Tetragonal MgRh2In from first principles

MgRh2In was derived from MgNi2In (P4/mmm) by replacing Ni by Rh.

How was it computed?
r2SCAN: meta-GGA DFT, gave the structure
HSE06: hybrid DFT, relaxed for itself

Computing times, on virtual CPUs of a shared AMD EPYC server
Method | k-points | One run
r2SCAN | 8×8×11 | 32 s on 1 CPU
r2SCAN+SOC | 8×8×11 | 50 s on 1 CPU
HSE06 | 7×7×9 | 51 s on 2 CPUs
PBEsol+DMFT (w2dynamics) | 18×14×14 | not given
One run is the wall time to compute the 4-atom cell from scratch, at fixed geometry with those k-points, plus any analysis of its bands, orbitals and charges, which differs between methods. DMFT's k-points and times are for primitive cells, which can have fewer atoms, and one run covers its bands and all the iterations of its loop.

The plasma energy is the unscreened one, from the bands' slopes on the Fermi surface, which was sampled on a fine grid of its own, and not on the k-mesh. It is not the plasmon's energy, which is shifted by transitions between bands. Among metals that have been measured, Drude fits to optical data mostly come within 10% of such values for simple and noble metals. They are up to about 40% lower for transition metals and their compounds, and lower still for strongly correlated ones. The mean over directions is a root mean square. The resistivity is only the part that phonons cause in a perfect, ordered crystal, by the Boltzmann equation with harmonic phonons and no thermal expansion. In tests, half of 74 compounds measured 1.1 to 2 times r2SCAN's value, or 1.2 to 2.1 times PBEsol's, in part from their defects. A quarter measured more, carbides often several times as much, and a few about a third less than was computed. The mean over directions is the inverse of the mean conductivity, and is near a polycrystal's value. HSE06 tends to make a metal's bands too wide and its moments too large, so a GGA is often nearer to measurement.

Where are the atoms?
data_MgRh2In
_symmetry_space_group_name_H-M 'P4/mmm'
_symmetry_Int_Tables_number 123
_cell_length_a 4.437
_cell_length_b 4.437
_cell_length_c 3.169
_cell_angle_alpha 90
_cell_angle_beta 90
_cell_angle_gamma 90
loop_
_atom_site_label
_atom_site_fract_x
_atom_site_fract_y
_atom_site_fract_z
Mg1 0 0 0
Rh1 0 0.5 0.5
In1 0.5 0.5 0

What does the calculation predict?
Formation energy (eV/atom): r2SCAN gives −0.588, HSE06 gives −0.740
Volume per atom (Å³): r2SCAN gives 15.59, HSE06 gives 15.51
Resistivity from phonons at 300 K (mean over directions), in μΩ cm: r2SCAN gives 4.18
Drude plasma energy (mean over directions), in eV: r2SCAN gives 5.47

It has no band gap in r2SCAN, and the states at the Fermi level are mainly Rh d. It has none in HSE06 either. Dynamical mean-field theory (PBEsol+DMFT in w2dynamics; U = 4.5 eV and J = 0.67 eV on Rh d) describes the paramagnet at 600 K. Such results depend on U and J. The paramagnet is a Fermi liquid. It has a mass enhancement of 1.1 and no large unscreened d moment.

What is known of its stability?
At 0 K, r2SCAN finds no imaginary vibration in a supercell of 144 atoms.